Relaxed structures: LiTi2O4

Biaxial strain was applied to LiTi2O4 in the (001) plane. Positive strain is tensile. The atoms and the rest of the lattice relaxed, so that the only stress is the imposed one.

LiTi2O4 (Fd-3m), -1.5% biaxial strain in the (001) plane, relaxed in PBEsol (VASP):
{"group": "I4_1/amd", "origin": 2, "cell": {"a": 5.822, "c": 8.485}, "sites": [["Li", "4b", 0, 0.25, 0.375], ["O", "16h", 0, 0.0197, 0.7652], ["Ti", "8c", 0, 0, 0]]}

LiTi2O4 (Fd-3m), -0.75% biaxial strain in the (001) plane, relaxed in PBEsol (VASP):
{"group": "I4_1/amd", "origin": 2, "cell": {"a": 5.866, "c": 8.422}, "sites": [["Li", "4b", 0, 0.25, 0.375], ["O", "16h", 0, 0.0221, 0.7637], ["Ti", "8c", 0, 0, 0]]}

LiTi2O4 (Fd-3m), +0.75% biaxial strain in the (001) plane, relaxed in PBEsol (VASP):
{"group": "I4_1/amd", "origin": 2, "cell": {"a": 5.955, "c": 8.295}, "sites": [["Li", "4a", 0, 0.25, 0.875], ["O", "16h", 0, 0.0267, 0.2607], ["Ti", "8d", 0, 0, 0.5]]}

LiTi2O4 (Fd-3m), +1.5% biaxial strain in the (001) plane, relaxed in PBEsol (VASP):
{"group": "I4_1/amd", "origin": 2, "cell": {"a": 5.999, "c": 8.231}, "sites": [["Li", "4a", 0, 0.25, 0.875], ["O", "16h", 0, 0.0289, 0.2592], ["Ti", "8d", 0, 0, 0.5]]}

LiTi2O4 (Fd-3m), +1.5% biaxial strain in the (001) plane, other dimensions held, relaxed in PBEsol (VASP):
{"group": "I4_1/amd", "origin": 2, "cell": {"a": 5.999, "c": 8.359}, "sites": [["Li", "4a", 0, 0.25, 0.875], ["O", "16h", 0, 0.0282, 0.2616], ["Ti", "8d", 0, 0, 0.5]]}
